Relaxed structures: Mn3Sn

Films of Mn3Sn with (10-10) faces were cut to different thicknesses. Each has the bulk's composition, and bare surfaces. The in-plane lattice was held at the bulk's, and all atoms relaxed.

The (10-10) surface of Mn3Sn (P63/mmc), 4.6 Å film, spin-polarized, relaxed in PBEsol (doubtful):
8
Lattice="5.3661 0 0 0 4.247 0 0 0 16.0978" pbc="T T F"
Sn 0 3.185 6.261
Mn 2.683 3.185 7.051
Mn 1.269 1.062 7.228
Mn 4.098 1.062 7.228
Mn 1.269 3.185 8.87
Mn 4.098 3.185 8.87
Mn 2.683 1.062 9.046
Sn 0 1.062 9.837

The (10-10) surface of Mn3Sn (P63/mmc), 4.6 Å film, spin-polarized, relaxed in r2SCAN (doubtful):
8
Lattice="5.768 0 0 0 4.6032 0 0 0 16.0978" pbc="T T F"
Sn 0 3.452 6.363
Mn 2.884 3.452 6.979
Mn 1.349 1.151 7.052
Mn 4.419 1.151 7.052
Mn 1.349 3.452 9.046
Mn 4.419 3.452 9.046
Mn 2.884 1.151 9.119
Sn 0 1.151 9.735

The (10-10) surface of Mn3Sn (P63/mmc), 9.3 Å film, spin-polarized, relaxed in PBEsol (doubtful):
16
Lattice="5.3661 0 0 0 4.247 0 0 0 20.7445" pbc="T T F"
Sn 0 3.185 6.321
Mn 2.683 3.185 6.879
Mn 1.396 1.062 7.272
Mn 3.97 1.062 7.272
Mn 1.39 3.185 8.775
Mn 3.976 3.185 8.775
Mn 2.683 1.062 9.265
Sn 0 1.062 9.643
Sn 2.683 3.185 11.102
Mn 0 3.185 11.48
Mn 1.293 1.062 11.969
Mn 4.073 1.062 11.969
Mn 1.287 3.185 13.473
Mn 4.08 3.185 13.473
Mn 0 1.062 13.865
Sn 2.683 1.062 14.423

The (10-10) surface of Mn3Sn (P63/mmc), 9.3 Å film, spin-polarized, relaxed in r2SCAN (doubtful):
16
Lattice="5.768 0 0 0 4.6032 0 0 0 20.7445" pbc="T T F"
Sn 0 3.452 6.14
Mn 2.884 3.452 6.261
Mn 1.487 1.151 7.029
Mn 4.281 1.151 7.029
Mn 1.455 3.452 8.695
Mn 4.313 3.452 8.695
Sn 0 1.151 9.528
Mn 2.884 1.151 9.499
Mn 0 3.452 11.246
Sn 2.884 3.452 11.216
Mn 1.429 1.151 12.049
Mn 4.339 1.151 12.049
Mn 1.397 3.452 13.716
Mn 4.371 3.452 13.716
Mn 0 1.151 14.484
Sn 2.884 1.151 14.605

The (10-10) surface of Mn3Sn (P63/mmc), 13.9 Å film, spin-polarized, relaxed in PBEsol (doubtful):
24
Lattice="5.3661 0 0 0 4.247 0 0 0 25.3912" pbc="T T F"
Sn 0 3.185 6.319
Mn 2.683 3.185 6.896
Mn 1.386 1.062 7.275
Mn 3.98 1.062 7.275
Mn 1.392 3.185 8.775
Mn 3.974 3.185 8.775
Mn 2.683 1.062 9.301
Sn 0 1.062 9.638
Sn 2.683 3.185 11.105
Mn 0 3.185 11.384
Mn 1.249 1.062 11.995
Mn 4.117 1.062 11.995
Mn 1.249 3.185 13.396
Mn 4.117 3.185 13.396
Mn 0 1.062 14.007
Sn 2.683 1.062 14.287
Sn 0 3.185 15.754
Mn 2.683 3.185 16.09
Mn 1.392 1.062 16.617
Mn 3.974 1.062 16.617
Mn 1.386 3.185 18.116
Mn 3.98 3.185 18.116
Mn 2.683 1.062 18.495
Sn 0 1.062 19.072
